Orthorhombic MnCo4Al2Cd from first principles

MnCo4Al2Cd was modelled from MnCo4Al3 (Pmmm) by replacing 33.3% of the Al by In in an ordered pattern, then replacing In by Cd.

How was it computed?
Structure relaxed by r2SCAN in our DFT code. Also run on that structure: PBEsol+SOC (VASP). Relaxed separately: PBEsol (our DFT code).

Computing times, on virtual CPUs of a shared AMD EPYC server
Method | k-points | One run
r2SCAN (our DFT code) | 13×9×5 | 2.3 min on 1 CPU
r2SCAN (VASP) | 13×9×5 | not given
PBEsol (our DFT code) | 13×9×5 | 1.7 min on 1 CPU
PBEsol+SOC (VASP) | 13×9×5 | not given
r2SCAN+rVV10 (our DFT code) | 13×9×5 | 99 s on 8 CPUs
mBEEF (VASP) | 13×9×5 | not given
HSE06 (our DFT code) | 11×7×4 | 63 s on 12 CPUs
PBEsol+DMFT (w2dynamics) | 12×8×4 | not given
One run is the wall time to compute the 8-atom cell from scratch, at fixed geometry with those k-points, plus any analysis of its bands, orbitals and charges, which differs between methods. DMFT's k-points and times are for primitive cells, which can have fewer atoms, and one run covers its bands and all the iterations of its loop.

r2SCAN tends to overstate a metal's moments. The formation energy's elemental references include antiferromagnetic fcc Mn. Bulk MnCo4Al2Cd was computed with parallel spins. At its relaxed geometry under PBEsol, the lower of two antiparallel starts ends within 15 meV per magnetic atom, so the true order is left open. That test may not hold for r2SCAN, which finds much larger moments.

Where are the atoms?
data_MnCo4Al2Cd
_symmetry_space_group_name_H-M 'Pmmm'
_symmetry_Int_Tables_number 47
_cell_length_a 2.896
_cell_length_b 4.147
_cell_length_c 8.244
_cell_angle_alpha 90
_cell_angle_beta 90
_cell_angle_gamma 90
loop_
_atom_site_label
_atom_site_fract_x
_atom_site_fract_y
_atom_site_fract_z
Cd1 0 0 0.5
Al1 0 0.5 0.2381
Mn1 0 0 0
Co1 0.5 0.5 0
Co2 0.5 0.5 0.5
Co3 0.5 0 0.2352

What does the calculation predict?
Property | Method and value
Formation energy (eV/atom) | r2SCAN gives −0.135, PBEsol gives −0.166
Spin moment per atom (μB) | r2SCAN gives 0.79, PBEsol gives 0.51, PBEsol+SOC gives 0.55
Volume per atom (Å³) | r2SCAN gives 12.38, PBEsol gives 11.97
Bulk modulus (GPa) | PBEsol gives 185

It has no band gap in r2SCAN, and the states at the Fermi level are mainly Co d. Dynamical mean-field theory (PBEsol+DMFT in w2dynamics; U = 7.3 eV and J = 0.88 eV on Co d; U = 6 eV and J = 0.76 eV on Mn d) describes the paramagnet at 600 K. Such results depend on U and J. The paramagnet is a metal whose carriers scatter off the localised d electrons of Mn, so no mass enhancement is given. It has unscreened d moments of up to 3.2 μB.

What is known of its stability?
At 0 K, PBEsol finds no imaginary vibration at the zone centre, though the hybrid HSE06 in our DFT code finds it unstable against strain.